Relaxed structures: CdMgSSe

One point defect at a time was put into CdMgSSe: S-on-Se antisite; H interstitial. The perfect cell has 28 atoms. Its lattice was held, and the atoms relaxed.

A neutral S-on-Se antisite in CdMgSSe (R3m), 28-atom cell, relaxed in PBEsol (VASP):
{"group": "R3", "cell": {"a": 10.992, "c": 20.364}, "sites": [["Cd", "3a", 0, 0, 0.8613], ["Cd", "9b", 0.046, 0.8153, 0.5267], ["Cd", "9b", 0.1451, 0.4291, 0.8624], ["Mg", "3a", 0, 0, 0.3576], ["Mg", "9b", 0.0468, 0.8085, 0.0184], ["Mg", "9b", 0.1424, 0.4284, 0.3524], ["S", "3a", 0, 0, 0.479], ["S", "3a", 0, 0, 0.9856], ["S", "9b", 0.0471, 0.8105, 0.6513], ["S", "9b", 0.1443, 0.4299, 0.9868], ["Se", "9b", 0.0496, 0.8096, 0.1452], ["Se", "9b", 0.142, 0.4268, 0.479]]}

A neutral H interstitial in CdMgSSe (R3m), 28-atom cell, spin-polarized, relaxed in PBEsol (VASP):
{"group": "R3", "cell": {"a": 10.992, "c": 20.364}, "sites": [["Cd", "3a", 0, 0, 0.5779], ["Cd", "9b", 0.0482, 0.8045, 0.2408], ["Cd", "9b", 0.14, 0.4318, 0.5828], ["H", "3a", 0, 0, 0.4209], ["Mg", "3a", 0, 0, 0.0674], ["Mg", "9b", 0.0667, 0.8239, 0.7321], ["Mg", "9b", 0.1749, 0.4695, 0.0677], ["S", "3a", 0, 0, 0.7012], ["S", "9b", 0.0508, 0.7904, 0.3629], ["S", "9b", 0.1262, 0.433, 0.705], ["Se", "3a", 0, 0, 0.1955], ["Se", "9b", 0.0423, 0.8109, 0.8597], ["Se", "9b", 0.1386, 0.4304, 0.1941]]}
